Relaxed structures: InAl2Sb3

One point defect at a time was put into InAl2Sb3: In-on-Al antisite (site 1 of 4); Sb-on-In antisite (site 2 of 2); In-on-Sb antisite (site 3 of 6). The perfect cell has 48 atoms. Its lattice was held, and the atoms relaxed.

A neutral In-on-Al antisite (site 1 of 4) in InAl2Sb3 (Pm), 48-atom cell, relaxed in r2SCAN:
48
Lattice="7.712 8.9107 0.0043 7.712 -8.9107 0.0043 -7.718 0 -10.9096" pbc="T T T"
Al 0.005 -4.44 -10.897
Al 0.011 0 -10.9
In 7.708 0 -10.888
Al 0.005 4.44 -10.897
Sb 0.087 -4.457 -8.216
Sb 3.759 -2.222 -8.156
Sb 0.088 0 -8.218
Sb 3.759 2.222 -8.156
Sb 0.087 4.457 -8.216
Sb 3.768 -6.685 -8.142
Sb 7.808 0 -8.085
Sb 3.768 6.685 -8.142
Al 1.258 -2.228 -7.276
Al 1.258 2.228 -7.276
Al 1.273 -6.664 -7.244
In 5.16 -4.447 -7.216
In -2.543 0 -7.2
In 5.15 0 -7.189
In 5.16 4.447 -7.216
Al 1.273 6.664 -7.244
Sb 1.263 -2.225 -4.59
Sb 8.988 -2.24 -4.561
Sb 1.263 2.225 -4.59
Sb 8.988 2.24 -4.561
Sb 5.146 -4.44 -4.393
Sb -2.558 0 -4.375
Sb 5.159 0 -4.374
Sb 5.146 4.44 -4.393
Al 2.537 -4.442 -3.69
Al 2.546 0 -3.719
Al 10.248 0 -3.694
Al 2.537 4.442 -3.69
Al 6.448 -6.665 -3.603
Al 6.463 -2.228 -3.576
Al 6.463 2.228 -3.576
Al 6.448 6.665 -3.603
Sb 2.569 0 -1.073
Sb 10.16 -4.482 -1.027
Sb 10.169 0 -1.034
Sb 10.16 4.482 -1.027
Sb 6.465 -6.585 -0.939
Sb 6.552 -2.221 -0.898
Sb 6.552 2.221 -0.898
Sb 6.465 6.585 -0.939
In 11.518 -2.243 -0.055
In 11.518 2.243 -0.055
In 3.875 -2.237 -0.045
In 3.875 2.237 -0.045

A neutral In-on-Al antisite (site 1 of 4) in InAl2Sb3 (Pm), 48-atom cell, relaxed in PBEsol:
48
Lattice="7.6753 8.8805 -0.0015 7.6753 -8.8805 -0.0015 -7.6732 0 -10.8568" pbc="T T T"
Al 0.011 -4.427 -10.847
Al 0.016 0 -10.85
In 7.679 0 -10.845
Al 0.011 4.427 -10.847
Sb 0.091 -4.441 -8.177
Sb 0.092 0 -8.179
Sb 0.091 4.441 -8.177
Sb 3.759 -6.663 -8.113
Sb 3.75 -2.214 -8.126
Sb 7.776 0 -8.056
Sb 3.75 2.214 -8.126
Sb 3.759 6.663 -8.113
Al 1.272 -6.641 -7.214
In 5.14 -4.431 -7.189
Al 1.257 -2.22 -7.244
In -2.525 0 -7.166
In 5.131 0 -7.161
Al 1.257 2.22 -7.244
In 5.14 4.431 -7.189
Al 1.272 6.641 -7.214
Sb 1.262 -2.218 -4.569
Sb 1.262 2.218 -4.569
Sb 8.95 -2.232 -4.547
Sb 8.95 2.232 -4.547
Sb 5.126 -4.425 -4.38
Sb -2.542 0 -4.355
Sb 5.139 0 -4.359
Sb 5.126 4.425 -4.38
Al 2.528 -4.427 -3.678
Al 2.536 0 -3.707
Al 10.201 0 -3.69
Al 2.528 4.427 -3.678
Al 6.421 -6.644 -3.594
Al 6.436 -2.221 -3.567
Al 6.436 2.221 -3.567
Al 6.421 6.644 -3.594
Sb 2.557 0 -1.068
Sb 10.113 -4.468 -1.029
Sb 10.121 0 -1.038
Sb 10.113 4.468 -1.029
Sb 6.433 -6.566 -0.938
Sb 6.521 -2.214 -0.899
Sb 6.521 2.214 -0.899
Sb 6.433 6.566 -0.938
In 11.46 -2.235 -0.066
In 11.46 2.235 -0.066
In 3.858 -2.23 -0.049
In 3.858 2.23 -0.049

A neutral Sb-on-In antisite (site 2 of 2) in InAl2Sb3 (Pm), 48-atom cell, relaxed in r2SCAN:
48
Lattice="7.712 8.9107 0.0043 7.712 -8.9107 0.0043 -7.718 0 -10.9096" pbc="T T T"
Al 0.013 -4.448 -10.889
Al -7.714 0 -10.906
Al 0.013 4.448 -10.889
Sb 0.282 0 -8.303
Sb 3.692 -6.653 -8.194
Sb 0.099 -4.435 -8.21
Sb 7.781 0 -8.218
Sb 0.099 4.435 -8.21
Sb 3.692 6.653 -8.194
Sb 3.795 -2.258 -8.143
Sb 3.795 2.258 -8.143
Al 1.213 -6.687 -7.267
Al 1.302 -2.235 -7.274
Al 1.302 2.235 -7.274
Al 1.213 6.687 -7.267
In 5.183 -4.493 -7.198
Sb -2.507 0 -7.18
In 5.15 0 -7.202
In 5.183 4.493 -7.198
Sb 1.257 -2.226 -4.589
Sb 8.963 -2.228 -4.584
Sb 1.257 2.226 -4.589
Sb 8.963 2.228 -4.584
Sb 5.145 -4.464 -4.371
Sb 5.146 0 -4.372
Sb 5.145 4.464 -4.371
Sb -2.584 0 -4.177
Al 2.524 -4.457 -3.706
Al 2.526 0 -3.708
Al 10.217 0 -3.687
Al 2.524 4.457 -3.706
Al 6.446 -2.232 -3.579
Al 6.446 2.232 -3.579
Al 6.461 -6.671 -3.547
Al 6.461 6.671 -3.547
Sb 10.168 -4.441 -1.041
Sb 2.443 0 -1.049
Sb 10.172 0 -1.041
Sb 10.168 4.441 -1.041
Sb 6.539 -6.67 -0.876
Sb 6.533 -2.23 -0.9
Sb 6.533 2.23 -0.9
Sb 6.539 6.67 -0.876
In 3.837 -2.228 -0.101
In 3.837 2.228 -0.101
In 11.557 -2.222 -0.047
Al 7.739 0 -0.024
In 11.557 2.222 -0.047

A neutral Sb-on-In antisite (site 2 of 2) in InAl2Sb3 (Pm), 48-atom cell, relaxed in PBEsol:
48
Lattice="7.6753 8.8805 -0.0015 7.6753 -8.8805 -0.0015 -7.6732 0 -10.8568" pbc="T T T"
Al 7.678 0 -10.856
Al 0.02 -4.435 -10.838
Al 0.02 4.435 -10.838
Sb 0.275 0 -8.258
Sb 3.684 -6.632 -8.164
Sb 0.104 -4.423 -8.171
Sb 7.746 0 -8.187
Sb 0.104 4.423 -8.171
Sb 3.684 6.632 -8.164
Sb 3.783 -2.25 -8.115
Sb 3.783 2.25 -8.115
Al 1.211 -6.668 -7.235
In 5.163 -4.477 -7.171
Al 1.298 -2.23 -7.24
In 5.128 0 -7.176
Al 1.298 2.23 -7.24
In 5.163 4.477 -7.171
Al 1.211 6.668 -7.235
Sb -2.487 0 -7.142
Sb 1.257 -2.219 -4.568
Sb 8.924 -2.222 -4.569
Sb 1.257 2.219 -4.568
Sb 8.924 2.222 -4.569
Sb 5.126 -4.447 -4.357
Sb 5.127 0 -4.359
Sb 5.126 4.447 -4.357
Sb -2.564 0 -4.162
Al 2.517 -4.442 -3.694
Al 2.52 0 -3.696
Al 10.169 0 -3.684
Al 2.517 4.442 -3.694
Al 6.419 -2.224 -3.569
Al 6.419 2.224 -3.569
Al 6.437 -6.644 -3.54
Al 6.437 6.644 -3.54
Sb 10.122 -4.427 -1.043
Sb 2.433 0 -1.046
Sb 10.126 0 -1.043
Sb 10.122 4.427 -1.043
Sb 6.505 -6.648 -0.879
Sb 6.502 -2.224 -0.9
Sb 6.502 2.224 -0.9
Sb 6.505 6.648 -0.879
In 3.819 -2.219 -0.105
In 11.5 -2.215 -0.057
In 3.819 2.219 -0.105
In 11.5 2.215 -0.057
Al 7.697 0 -0.029

A neutral In-on-Sb antisite (site 3 of 6) in InAl2Sb3 (Pm), 48-atom cell, relaxed in r2SCAN:
48
Lattice="7.712 8.9107 0.0043 7.712 -8.9107 0.0043 -7.718 0 -10.9096" pbc="T T T"
Sb 0.067 -4.439 -8.237
Sb 0.078 0.004 -8.223
Sb 7.779 -0.016 -8.233
Sb 3.76 2.228 -8.151
Sb 0.078 4.451 -8.223
Sb 3.724 -6.683 -8.084
Sb 3.754 -2.246 -8.133
Sb 3.754 6.701 -8.133
Al 1.169 -6.683 -7.27
Al 1.248 -2.225 -7.267
Al 1.256 2.228 -7.277
Al 1.248 6.68 -7.267
In 5.166 -4.462 -7.173
In -2.546 0.006 -7.177
In 5.149 -0.01 -7.209
In 5.149 4.466 -7.209
Sb 1.28 -2.222 -4.581
Sb 8.992 -2.233 -4.577
Sb 1.266 2.228 -4.588
In 9.04 2.228 -4.537
Sb 5.183 -4.435 -4.351
Sb -2.529 -0.021 -4.355
Sb 5.131 -0.009 -4.383
Sb 5.131 4.464 -4.383
Al 2.556 -4.455 -3.713
Al 2.519 0.006 -3.7
Al 10.268 -0.001 -3.709
Al 6.438 2.228 -3.65
Al 2.519 4.45 -3.7
Al 6.461 -6.683 -3.574
Al 6.482 -2.206 -3.583
Al 6.482 6.661 -3.583
Sb 10.18 -4.464 -1.027
Sb 2.468 0.009 -1.031
Sb 10.189 -0.02 -1.035
Sb 10.189 4.476 -1.035
Sb 6.531 -6.683 -0.894
Sb 6.532 -2.213 -0.906
Sb 6.549 2.228 -0.94
Sb 6.532 6.668 -0.906
In 11.547 2.228 -0.056
Al 7.718 -4.445 -0.01
In 3.854 -2.214 -0.033
In 11.566 -2.241 -0.029
Al 0.006 -0.011 -0.015
Al 7.74 0.006 0
In 3.858 2.228 -0.02
Al 7.74 4.45 0

A neutral In-on-Sb antisite (site 3 of 6) in InAl2Sb3 (Pm), 48-atom cell, relaxed in PBEsol:
48
Lattice="7.6753 8.8805 -0.0015 7.6753 -8.8805 -0.0015 -7.6732 0 -10.8568" pbc="T T T"
Sb 0.071 -4.425 -8.199
Sb 0.08 0.005 -8.186
Sb 7.746 -0.015 -8.201
Sb 0.08 4.436 -8.186
Sb 3.744 -2.241 -8.101
Sb 3.751 2.22 -8.124
Sb 3.744 6.681 -8.101
Sb 3.708 -6.66 -8.048
Al 1.161 -6.66 -7.225
Al 1.244 -2.217 -7.234
In 5.128 -0.012 -7.181
Al 1.254 2.22 -7.247
In 5.128 4.452 -7.181
Al 1.244 6.657 -7.234
In 5.146 -4.45 -7.142
In -2.53 0.009 -7.14
Sb 1.282 -2.215 -4.56
Sb 8.957 -2.226 -4.561
Sb 1.263 2.22 -4.569
In 9.007 2.22 -4.523
Sb 5.11 -0.006 -4.369
Sb 5.11 4.446 -4.369
Sb 5.164 -4.417 -4.334
Sb -2.512 -0.023 -4.332
Al 2.545 -4.443 -3.708
Al 2.51 0.008 -3.687
Al 10.22 0.003 -3.71
Al 6.426 2.22 -3.655
Al 2.51 4.433 -3.687
Al 6.433 -6.66 -3.563
Al 6.456 -2.195 -3.575
Al 6.456 6.635 -3.575
Sb 10.135 -4.452 -1.027
Sb 2.46 0.011 -1.025
Sb 10.143 -0.023 -1.043
Sb 6.516 2.22 -0.951
Sb 10.143 4.463 -1.043
Sb 6.498 -6.66 -0.892
Sb 6.5 -2.203 -0.908
Sb 6.5 6.644 -0.908
In 11.488 2.22 -0.068
Al 7.679 -4.428 -0.014
In 3.836 -2.207 -0.035
In 11.512 -2.234 -0.036
Al 0.004 -0.012 -0.013
Al 7.702 0.009 -0.005
In 3.845 2.22 -0.017
Al 7.702 4.431 -0.005
